Relaxed structures: Mg2Ni3P

Films of Mg2Ni3P with (10-10) faces were cut to different thicknesses. Each has the bulk's composition, and bare surfaces. Indices refer to the conventional cell of the ordered crystal (P63/mmc). The in-plane lattice was held at the bulk's, and all atoms relaxed.

Mg2Ni3P (P63/mmc), relaxed in r2SCAN (VASP):
{"group": "P6_3/mmc", "cell": {"a": 4.912, "c": 7.224}, "sites": [["Mg", "4f", "1/3", "2/3", 0.0612], ["Ni", "6h", 0.1674, 0.3347, 0.75], ["P", "2a", 0, 0, 0]]}

Mg2Ni3P (P63/mmc), relaxed in PBEsol (VASP):
{"group": "P6_3/mmc", "cell": {"a": 4.905, "c": 7.218}, "sites": [["Mg", "4f", "1/3", "2/3", 0.0613], ["Ni", "6h", 0.1675, 0.3351, 0.75], ["P", "2a", 0, 0, 0]]}

The (10-10) surface of Mg2Ni3P (P63/mmc), 4.2 Å film, relaxed in r2SCAN (VASP):
12
Lattice="4.9121 0 0 0 7.2239 0 0 0 15.8469" pbc="T T F"
Mg 0 0.352 6.457
Ni 2.456 1.806 6.488
Mg 0 3.26 6.457
Ni 1.193 5.418 7.364
Ni 3.719 5.418 7.364
P 2.456 0 7.923
P 2.456 3.612 7.923
Ni 1.193 1.806 8.483
Ni 3.719 1.806 8.483
Mg 0 3.964 9.39
Ni 2.456 5.418 9.359
Mg 0 6.872 9.39

The (10-10) surface of Mg2Ni3P (P63/mmc), 4.2 Å film, relaxed in PBEsol (VASP):
12
Lattice="4.9051 0 0 0 7.2176 0 0 0 15.8469" pbc="T T F"
Mg 0 0.348 6.448
Mg 0 3.261 6.448
Ni 2.453 1.804 6.489
Ni 1.19 5.413 7.364
Ni 3.715 5.413 7.364
P 2.453 0 7.923
P 2.453 3.609 7.923
Ni 1.19 1.804 8.483
Ni 3.715 1.804 8.483
Mg 0 3.957 9.399
Ni 2.453 5.413 9.358
Mg 0 6.87 9.399

The (10-10) surface of Mg2Ni3P (P63/mmc), 8.5 Å film, relaxed in r2SCAN (VASP):
24
Lattice="4.9121 0 0 0 7.2239 0 0 0 20.0948" pbc="T T F"
Mg 0 0.348 6.424
Mg 0 3.264 6.424
Ni 2.456 1.806 6.507
Ni 1.208 5.418 7.353
Ni 3.704 5.418 7.353
P 2.456 0.005 7.737
P 2.456 3.607 7.737
Ni 1.223 1.806 8.62
Ni 3.689 1.806 8.62
Mg 0 4.054 9.345
Mg 0 6.782 9.345
Ni 2.456 5.418 9.411
Mg 2.456 0.442 10.749
Ni 0 1.806 10.684
Mg 2.456 3.17 10.749
Ni 1.233 5.418 11.475
Ni 3.68 5.418 11.475
P 0 3.617 12.357
P 0 7.219 12.357
Ni 1.248 1.806 12.742
Ni 3.664 1.806 12.742
Ni 0 5.418 13.588
Mg 2.456 3.96 13.671
Mg 2.456 6.876 13.671

The (10-10) surface of Mg2Ni3P (P63/mmc), 8.5 Å film, relaxed in PBEsol (VASP):
24
Lattice="4.9051 0 0 0 7.2176 0 0 0 20.0948" pbc="T T F"
Mg 0 0.346 6.423
Mg 0 3.263 6.423
Ni 2.453 1.804 6.52
Ni 1.206 5.413 7.35
Ni 3.699 5.413 7.35
P 2.453 0.004 7.761
P 2.453 3.605 7.761
Ni 1.221 1.804 8.626
Ni 3.684 1.804 8.626
Mg 0 4.05 9.345
Mg 0 6.776 9.345
Ni 2.453 5.413 9.409
Ni 0 1.804 10.686
Mg 2.453 0.441 10.75
Mg 2.453 3.167 10.75
Ni 1.232 5.413 11.469
Ni 3.673 5.413 11.469
P 0 3.612 12.334
P 0 7.214 12.334
Ni 1.246 1.804 12.745
Ni 3.659 1.804 12.745
Ni 0 5.413 13.575
Mg 2.453 3.955 13.672
Mg 2.453 6.871 13.672

The (10-10) surface of Mg2Ni3P (P63/mmc), 12.7 Å film, relaxed in r2SCAN (VASP):
36
Lattice="4.9121 0 0 0 7.2239 0 0 0 24.3428" pbc="T T F"
Mg 0 0.353 6.417
Mg 0 3.258 6.417
Ni 2.456 1.806 6.511
Ni 1.212 5.418 7.342
Ni 3.7 5.418 7.342
P 2.456 0.003 7.736
P 2.456 3.609 7.736
Ni 1.23 1.806 8.631
Ni 3.682 1.806 8.631
Mg 0 4.049 9.322
Mg 0 6.787 9.322
Ni 2.456 5.418 9.402
Mg 2.456 0.443 10.742
Ni 0 1.806 10.726
Mg 2.456 3.169 10.742
Ni 1.232 5.418 11.481
Ni 3.68 5.418 11.481
P 0 0 12.171
P 0 3.612 12.171
Ni 1.232 1.806 12.861
Ni 3.68 1.806 12.861
Mg 2.456 4.055 13.601
Ni 0 5.418 13.617
Mg 2.456 6.78 13.601
Ni 2.456 1.806 14.941
Mg 0 0.437 15.021
Mg 0 3.175 15.021
Ni 1.23 5.418 15.712
Ni 3.682 5.418 15.712
P 2.456 3.615 16.607
P 2.456 7.221 16.607
Ni 1.212 1.806 17.001
Ni 3.7 1.806 17.001
Ni 2.456 5.418 17.831
Mg 0 3.965 17.926
Mg 0 6.87 17.926

The (10-10) surface of Mg2Ni3P (P63/mmc), 12.7 Å film, relaxed in PBEsol (VASP):
36
Lattice="4.9051 0 0 0 7.2176 0 0 0 24.3428" pbc="T T F"
Mg 0 0.351 6.417
Mg 0 3.258 6.417
Ni 2.453 1.804 6.526
Ni 1.21 5.413 7.343
Ni 3.695 5.413 7.343
P 2.453 0.002 7.762
P 2.453 3.607 7.762
Ni 1.226 1.804 8.639
Ni 3.679 1.804 8.639
Mg 0 4.046 9.324
Mg 0 6.781 9.324
Ni 2.453 5.413 9.406
Mg 2.453 0.443 10.743
Ni 0 1.804 10.729
Mg 2.453 3.165 10.743
Ni 1.232 5.413 11.481
Ni 3.673 5.413 11.481
P 0 0 12.171
P 0 3.609 12.171
Ni 1.232 1.804 12.862
Ni 3.673 1.804 12.862
Mg 2.453 4.052 13.6
Ni 0 5.413 13.614
Mg 2.453 6.774 13.6
Ni 2.453 1.804 14.937
Mg 0 0.437 15.018
Mg 0 3.172 15.018
Ni 1.226 5.413 15.704
Ni 3.679 5.413 15.704
P 2.453 3.61 16.58
P 2.453 7.216 16.58
Ni 1.21 1.804 17
Ni 3.695 1.804 17
Ni 2.453 5.413 17.817
Mg 0 3.959 17.926
Mg 0 6.867 17.926
